Relaxed structures: CsHSe

One point defect at a time was put into CsHSe: H vacancy; Se vacancy; H interstitial. The perfect cell has 36 atoms. Its lattice was held, and the atoms relaxed.

CsHSe (R3m), relaxed in HSE06:
{"group": "R3m", "cell": {"a": 5.694, "c": 11.282}, "sites": [["Cs", "3a", 0, 0, 0.0344], ["H", "3a", 0, 0, 0.4055], ["Se", "3a", 0, 0, 0.5358]]}

A neutral H vacancy in CsHSe (R3m), 36-atom cell, spin-polarized, relaxed in HSE06:
{"group": "P3m1", "cell": {"a": 11.388, "c": 11.282}, "sites": [["Cs", "1a", 0, 0, 0.9931], ["Cs", "1b", "1/3", "2/3", 0.3272], ["Cs", "1c", "2/3", "1/3", 0.6595], ["Cs", "3d", 0.0005, 0.5002, 0.9928], ["Cs", "3d", 0.165, 0.3301, 0.6595], ["Cs", "3d", 0.3338, 0.1669, 0.3263], ["H", "1b", "1/3", "2/3", 0.9533], ["H", "1c", "2/3", "1/3", 0.2888], ["H", "3d", 0.0021, 0.5011, 0.6222], ["H", "3d", 0.1665, 0.3329, 0.2887], ["H", "3d", 0.3325, 0.1662, 0.9556], ["Se", "1a", 0, 0, 0.4908], ["Se", "1b", "1/3", "2/3", 0.823], ["Se", "1c", "2/3", "1/3", 0.1585], ["Se", "3d", 0.1666, 0.3331, 0.1584], ["Se", "3d", 0.334, 0.167, 0.8253], ["Se", "3d", 0.5001, 0.0001, 0.4919]]}

A neutral H vacancy in CsHSe (R3m), 36-atom cell, spin-polarized, relaxed in PBEsol:
{"group": "P3m1", "cell": {"a": 11.216, "c": 10.692}, "sites": [["Cs", "1a", 0, 0, 0.657], ["Cs", "1b", "1/3", "2/3", 0.9908], ["Cs", "1c", "2/3", "1/3", 0.3259], ["Cs", "3d", 0.0066, 0.5033, 0.6545], ["Cs", "3d", 0.1668, 0.3336, 0.3238], ["Cs", "3d", 0.3343, 0.1671, 0.9894], ["H", "1a", 0, 0, 0.2944], ["H", "1c", "2/3", "1/3", 0.956], ["H", "3d", 0.0003, 0.5001, 0.2951], ["H", "3d", 0.1675, 0.335, 0.9628], ["H", "3d", 0.3387, 0.1693, 0.629], ["Se", "1a", 0, 0, 0.1557], ["Se", "1b", "1/3", "2/3", 0.4829], ["Se", "1c", "2/3", "1/3", 0.8172], ["Se", "3d", 0.0004, 0.5002, 0.1563], ["Se", "3d", 0.1662, 0.3323, 0.8241], ["Se", "3d", 0.333, 0.1665, 0.4903]]}

A neutral H vacancy in CsHSe (R3m), 36-atom cell, spin-polarized, relaxed in r2SCAN:
{"group": "P3m1", "cell": {"a": 11.414, "c": 10.921}, "sites": [["Cs", "1a", 0, 0, 0.9911], ["Cs", "1b", "1/3", "2/3", 0.6576], ["Cs", "1c", "2/3", "1/3", 0.3256], ["Cs", "3d", 0.1669, 0.3339, 0.3242], ["Cs", "3d", 0.3301, 0.1651, 0.6568], ["Cs", "3d", 0.5002, 0.0004, 0.9906], ["H", "1b", "1/3", "2/3", 0.2918], ["H", "1c", "2/3", "1/3", 0.9566], ["H", "3d", 0.1659, 0.3319, 0.9588], ["H", "3d", 0.332, 0.166, 0.2923], ["H", "3d", 0.5006, 0.0012, 0.6259], ["Se", "1a", 0, 0, 0.4877], ["Se", "1b", "1/3", "2/3", 0.1573], ["Se", "1c", "2/3", "1/3", 0.822], ["Se", "3d", 0.0001, 0.5001, 0.4914], ["Se", "3d", 0.167, 0.3341, 0.8244], ["Se", "3d", 0.3332, 0.1666, 0.1577]]}

A neutral Se vacancy in CsHSe (R3m), 36-atom cell, relaxed in HSE06:
{"group": "P3m1", "cell": {"a": 11.388, "c": 11.282}, "sites": [["Cs", "1a", 0, 0, 0.9981], ["Cs", "1b", "1/3", "2/3", 0.3338], ["Cs", "1c", "2/3", "1/3", 0.6642], ["Cs", "3d", 0.002, 0.501, 0.9955], ["Cs", "3d", 0.1551, 0.3103, 0.6571], ["Cs", "3d", 0.322, 0.161, 0.3339], ["H", "1a", 0, 0, 0.5046], ["H", "1b", "1/3", "2/3", 0.9446], ["H", "1c", "2/3", "1/3", 0.3007], ["H", "3d", 0.0215, 0.5108, 0.6246], ["H", "3d", 0.1712, 0.3424, 0.2919], ["H", "3d", 0.3297, 0.1649, 0.962], ["Se", "1b", "1/3", "2/3", 0.8143], ["Se", "1c", "2/3", "1/3", 0.1704], ["Se", "3d", 0.166, 0.3321, 0.162], ["Se", "3d", 0.3339, 0.1669, 0.8318], ["Se", "3d", 0.5006, 0.0012, 0.4959]]}

A neutral Se vacancy in CsHSe (R3m), 36-atom cell, relaxed in PBEsol:
{"group": "P3m1", "cell": {"a": 11.216, "c": 10.692}, "sites": [["Cs", "1a", 0, 0, 0.6633], ["Cs", "1b", "1/3", "2/3", 0.9952], ["Cs", "1c", "2/3", "1/3", 0.3297], ["Cs", "3d", 0.0239, 0.512, 0.6526], ["Cs", "3d", 0.1727, 0.3455, 0.3325], ["Cs", "3d", 0.3354, 0.1677, 0.9925], ["H", "1a", 0, 0, 0.3094], ["H", "1b", "1/3", "2/3", 0.5004], ["H", "1c", "2/3", "1/3", 0.9448], ["H", "3d", 0.169, 0.3379, 0.9696], ["H", "3d", 0.3631, 0.1816, 0.6303], ["H", "3d", 0.506, 0.012, 0.2971], ["Se", "1a", 0, 0, 0.1706], ["Se", "1c", "2/3", "1/3", 0.8059], ["Se", "3d", 0.0014, 0.5007, 0.1589], ["Se", "3d", 0.1663, 0.3325, 0.831], ["Se", "3d", 0.3327, 0.1663, 0.4942]]}

A neutral Se vacancy in CsHSe (R3m), 36-atom cell, relaxed in r2SCAN:
{"group": "P3m1", "cell": {"a": 11.414, "c": 10.921}, "sites": [["Cs", "1a", 0, 0, 0.9962], ["Cs", "1b", "1/3", "2/3", 0.6635], ["Cs", "1c", "2/3", "1/3", 0.331], ["Cs", "3d", 0.1609, 0.3217, 0.3337], ["Cs", "3d", 0.3114, 0.1557, 0.6531], ["Cs", "3d", 0.501, 0.002, 0.9935], ["H", "1a", 0, 0, 0.5005], ["H", "1b", "1/3", "2/3", 0.3055], ["H", "1c", "2/3", "1/3", 0.9458], ["H", "3d", 0.165, 0.33, 0.9654], ["H", "3d", 0.3429, 0.1714, 0.2952], ["H", "3d", 0.5107, 0.0215, 0.6284], ["Se", "1b", "1/3", "2/3", 0.1709], ["Se", "1c", "2/3", "1/3", 0.8111], ["Se", "3d", 0.001, 0.5005, 0.4954], ["Se", "3d", 0.1669, 0.3339, 0.831], ["Se", "3d", 0.3326, 0.1663, 0.161]]}

A neutral H interstitial in CsHSe (R3m), 36-atom cell, spin-polarized, relaxed in HSE06:
37
Lattice="9.38 0 -6.2697 -5.4805 -5.694 -8.1994 0 11.3881 0" pbc="T T T"
H 4.193 -2.822 -13.002
H 4.193 2.838 -13.002
Se 2.978 -2.824 -12.176
Se 2.978 2.841 -12.176
Cs 6.36 -2.855 -10.498
Cs 6.36 2.871 -10.498
Cs 2.324 0.008 -9.788
Cs 2.289 5.702 -9.795
Cs -1.724 -2.806 -9.029
Cs -1.724 2.823 -9.029
H 6.96 0.008 -8.901
H 6.902 5.702 -8.859
H 2.89 -2.835 -8.183
Se 5.691 0.008 -8.16
H 2.89 2.852 -8.183
Se 5.67 5.702 -8.059
H -1.149 5.702 -7.488
Se 1.673 -2.831 -7.358
H -1.169 0.008 -7.43
Se 1.673 2.848 -7.358
Se -2.393 0.008 -6.616
Se -2.348 5.702 -6.639
Cs 9.209 0.008 -6.435
Cs 9.091 5.702 -6.391
Cs 5.047 2.854 -5.647
Cs 5.047 8.55 -5.647
H 6.331 0.008 -5.479
Cs 1.033 5.702 -4.961
Cs 0.994 0.008 -4.943
H 6.407 0.008 -4.73
H 5.635 5.702 -4.064
H 1.588 2.837 -3.328
Se 4.405 5.702 -3.26
H 1.588 8.567 -3.328
Se 4.261 0.008 -3.129
Se 0.354 2.873 -2.531
Se 0.354 8.532 -2.531

A neutral H interstitial in CsHSe (R3m), 36-atom cell, spin-polarized, relaxed in PBEsol:
37
Lattice="8.8888 0 -5.9414 -5.3979 -5.6082 -8.0757 0 11.2163 0" pbc="T T T"
H 3.879 -2.685 -12.626
H 3.879 2.702 -12.626
Se 2.652 -2.757 -11.795
Se 2.652 2.774 -11.795
Cs 5.927 -2.806 -10.111
Cs 5.927 2.823 -10.111
Cs 1.979 5.616 -9.55
Cs 2.053 0.008 -9.432
Cs -1.814 -2.828 -8.828
Cs -1.814 2.845 -8.828
H 6.522 5.616 -8.57
H 6.71 0.008 -8.412
H 2.72 -2.889 -7.936
H 2.72 2.906 -7.936
Se 5.369 0.008 -7.776
Se 5.268 5.616 -7.776
H -1.204 0.008 -7.344
H -1.106 5.616 -7.281
Se 1.481 -2.81 -7.123
Se 1.481 2.826 -7.123
Se -2.432 0.008 -6.512
Se -2.331 5.616 -6.444
Cs 8.582 5.616 -6.085
Cs 8.725 0.008 -5.987
H 5.685 0.008 -5.4
Cs 4.727 2.85 -5.357
Cs 4.727 8.383 -5.357
Cs 0.872 0.008 -4.784
Cs 0.931 5.616 -4.755
H 5.441 0.008 -4.609
H 5.425 5.616 -3.84
H 1.513 2.71 -3.226
H 1.513 8.523 -3.226
Se 4.079 0.008 -3.049
Se 4.191 5.616 -3.017
Se 0.267 2.801 -2.426
Se 0.267 8.432 -2.426

A neutral H interstitial in CsHSe (R3m), 36-atom cell, spin-polarized, relaxed in r2SCAN:
37
Lattice="9.0798 0 -6.069 -5.4931 -5.7071 -8.2182 0 11.4143 0" pbc="T T T"
H 3.94 -2.824 -12.859
H 3.94 2.841 -12.859
Se 2.722 -2.845 -12.038
Se 2.722 2.862 -12.038
Cs 6.04 -2.877 -10.294
Cs 6.04 2.894 -10.294
Cs 2.117 0.008 -9.669
Cs 2.051 5.716 -9.678
Cs -1.854 -2.803 -8.961
Cs -1.854 2.82 -8.961
H 6.721 0.008 -8.747
H 6.628 5.716 -8.674
H 2.74 -2.848 -8.09
H 2.74 2.865 -8.09
Se 5.463 0.008 -7.988
Se 5.393 5.716 -7.878
H -1.186 5.716 -7.462
H -1.248 0.008 -7.389
Se 1.518 -2.828 -7.275
Se 1.518 2.845 -7.275
Se -2.473 0.008 -6.578
Se -2.391 5.716 -6.622
Cs 8.922 0.008 -6.245
Cs 8.765 5.716 -6.186
Cs 4.826 2.838 -5.489
Cs 4.826 8.593 -5.489
H 6.077 0.008 -5.325
Cs 0.862 0.008 -4.873
Cs 0.941 5.716 -4.905
H 6.1 0.008 -4.569
H 5.481 5.716 -3.979
H 1.537 2.845 -3.303
H 1.537 8.586 -3.303
Se 4.264 5.716 -3.155
Se 4.073 0.008 -2.992
Se 0.302 2.894 -2.51
Se 0.302 8.537 -2.51
